Relaxed structures: MgZn3O4

Films of MgZn3O4 with (11-20) faces were cut to different thicknesses. Each has the bulk's composition, and bare surfaces. The in-plane lattice was held at the bulk's, and all atoms relaxed.

The (11-20) surface of MgZn3O4 (P3m1), 4.8 Å film, relaxed in LDA (VASP):
24
Lattice="5.5655 -0.0003 0 -0.0009 10.2482 0 0 0 16.2132" pbc="T T F"
O 0.967 0.619 6.489
O 4.578 3.232 6.497
O 0.991 5.837 6.504
O 4.612 8.33 6.522
Mg 0.831 7.705 6.574
Zn 0.683 2.442 6.702
Zn 4.901 5.048 6.709
Zn 4.815 10.146 6.715
Zn 1.9 0.039 8.107
O 3.724 0.694 8.107
Zn 3.638 2.661 8.107
O 1.788 3.219 8.107
Zn 1.891 5.196 8.107
O 3.745 5.766 8.107
Mg 3.679 7.715 8.107
O 1.838 8.337 8.107
Zn 0.683 2.442 9.511
Zn 4.901 5.048 9.505
Zn 4.815 10.146 9.498
Mg 0.831 7.705 9.639
O 0.967 0.619 9.725
O 4.578 3.232 9.716
O 0.991 5.837 9.71
O 4.612 8.33 9.691

The (11-20) surface of MgZn3O4 (P3m1), 6.4 Å film, relaxed in LDA (VASP):
32
Lattice="5.5655 -0.0003 0 -0.0009 10.2482 0 0 0 17.8198" pbc="T T F"
O 0.953 0.608 6.472
O 4.613 3.237 6.512
O 0.975 5.834 6.472
O 4.62 8.329 6.531
Mg 0.831 7.701 6.558
Zn 0.702 2.427 6.752
Zn 4.897 5.053 6.798
Zn 4.816 10.14 6.785
Zn 1.889 0.013 8.043
Zn 3.659 2.624 8.048
Zn 1.901 5.168 7.999
O 3.716 0.664 8.143
O 1.815 3.21 8.106
O 3.74 5.769 8.149
Mg 3.683 7.72 8.085
O 1.83 8.315 8.092
O 0.933 0.664 9.677
O 4.597 3.209 9.714
O 0.957 5.769 9.671
Mg 0.9 7.72 9.735
O 4.613 8.315 9.728
Zn 4.672 0.013 9.777
Zn 0.876 2.625 9.772
Zn 4.684 5.168 9.82
Zn 2.114 5.053 11.022
Zn 2.033 10.14 11.035
Zn 3.485 2.427 11.068
O 3.736 0.608 11.348
O 1.831 3.238 11.308
O 3.758 5.834 11.348
Mg 3.614 7.701 11.261
O 1.838 8.329 11.289

The (11-20) surface of MgZn3O4 (P3m1), 8.0 Å film, relaxed in LDA (VASP):
40
Lattice="5.5655 -0.0003 0 -0.0009 10.2482 0 0 0 19.4264" pbc="T T F"
O 0.963 0.606 6.487
O 4.613 3.223 6.509
O 0.977 5.829 6.497
O 4.629 8.325 6.509
Mg 0.84 7.697 6.556
Zn 0.709 2.426 6.747
Zn 4.895 5.04 6.763
Zn 4.819 10.138 6.756
Zn 1.879 0.012 8.082
O 3.711 0.658 8.113
Zn 3.672 2.619 8.069
O 1.827 3.21 8.102
Zn 1.879 5.177 8.058
O 3.73 5.771 8.111
Mg 3.692 7.722 8.068
O 1.842 8.311 8.087
Zn 4.645 0.012 9.713
O 0.941 0.623 9.713
Zn 0.903 2.593 9.713
O 4.609 3.189 9.713
Zn 4.67 5.149 9.713
O 0.958 5.771 9.713
Mg 0.914 7.738 9.713
O 4.607 8.306 9.713
Zn 1.879 0.012 11.344
O 3.711 0.658 11.313
O 1.827 3.21 11.324
O 3.73 5.771 11.315
O 1.842 8.311 11.339
Zn 3.672 2.619 11.357
Zn 1.879 5.177 11.368
Mg 3.692 7.722 11.358
Zn 0.709 2.426 12.68
Zn 4.895 5.04 12.664
Zn 4.819 10.138 12.67
O 0.963 0.606 12.939
O 4.613 3.223 12.918
O 0.977 5.829 12.929
Mg 0.84 7.697 12.871
O 4.629 8.325 12.917
